Relaxed structures: ZrSnS4

In ZrSnS4, one S atom in 16 (next to 1 Sn and 2 Zr) was replaced by P, As or Te. All runs used one cell of 24 atoms, in which the atoms and the lattice relaxed.

ZrSnS4 (P2/m), relaxed in PBE+D3(BJ) (GPAW):
{"group": "P2/m", "cell": {"a": 5.747, "b": 3.637, "c": 6.388, "beta": 91.99}, "sites": [["S", "2m", 0.2551, 0, 0.67], ["S", "2n", 0.2573, 0.5, 0.1662], ["Sn", "1f", 0, 0.5, 0.5], ["Zr", "1a", 0, 0, 0]]}

P substituting for S (next to 1 Sn and 2 Zr) in ZrSnS4 (P2/m), 1 in 16, relaxed in PBE+D3(BJ) (GPAW):
24
Lattice="-5.7366 0 6.7554 5.3538 0 6.4458 -5.5452 7.2912 0.1548" pbc="T T T"
S 1.316 0.021 2.041
S -4.206 3.69 2.395
Sn -5.658 5.52 3.453
Sn 0.702 1.823 3.694
S -1.301 0.237 4.37
S -1.301 3.408 4.37
S -4.346 1.823 5.693
S -4.332 5.458 5.713
P 1.531 1.823 6.146
Zr -0.267 7.258 6.484
Zr -5.812 3.678 6.639
Zr -0.319 3.737 6.701
Zr -5.864 7.2 6.856
S 3.476 1.823 6.98
S -1.708 1.823 7.639
S -1.723 5.539 7.685
S -7.268 5.398 7.84
S -4.421 3.625 8.797
S -4.397 7.247 8.995
Sn -0.32 1.823 9.887
Sn -5.85 5.417 10.054
S -1.823 3.696 10.908
S -7.368 7.241 11.063
S -4.523 5.479 12.313

As substituting for S (next to 1 Sn and 2 Zr) in ZrSnS4 (P2/m), 1 in 16, relaxed in PBE+D3(BJ) (GPAW):
24
Lattice="-5.3967 0 6.2529 5.868 0 6.6876 -5.6324 7.2925 -0.2173" pbc="T T T"
S -1.46 1.823 1.005
S -4.217 3.637 1.859
S -4.1 7.268 1.856
Sn -5.57 5.487 3.018
Sn 0.658 1.823 3.614
S -1.227 0.12 4.295
S -1.227 3.526 4.295
S -4.034 1.823 5.064
S -4.023 5.437 5.142
As 2.228 1.823 5.807
Zr -5.508 7.146 6.225
Zr -5.394 0.083 6.278
Zr -5.394 3.563 6.278
Zr 0.125 3.793 6.443
S -6.863 5.416 7.318
S -1.211 1.823 7.4
S -1.23 5.523 7.535
S -3.864 3.671 8.326
S 1.651 0.01 8.547
Sn -5.335 5.452 9.489
Sn 0.192 1.823 9.619
S -1.171 0.022 10.826
S -1.171 3.624 10.826
S -3.787 5.502 11.612

Te substituting for S (next to 1 Sn and 2 Zr) in ZrSnS4 (P2/m), 1 in 16, relaxed in PBE+D3(BJ) (GPAW):
24
Lattice="-5.7258 0 6.3666 5.8661 0 6.5034 -5.7959 7.3335 -0.0684" pbc="T T T"
S -1.403 1.833 1.112
S -4.394 3.642 2.026
S -4.25 7.263 2.024
Sn 0.192 1.833 3.22
Sn -5.712 5.498 3.176
S -1.393 0.025 4.24
S -1.393 3.641 4.24
S -4.282 1.833 5.271
S -4.304 5.513 5.352
Te 1.899 1.833 5.505
Zr -5.676 0.026 6.381
Zr -5.676 3.641 6.381
Zr -0.146 3.778 6.449
Zr -5.942 7.222 6.38
S -1.477 1.833 7.44
S -7.22 5.407 7.447
S -1.425 5.593 7.516
S 1.472 0.025 8.529
S -4.179 3.738 8.459
Sn 0.017 1.833 9.617
Sn -5.642 5.503 9.611
S -1.349 3.702 10.728
S -7.145 7.298 10.66
S -4.234 5.487 11.787
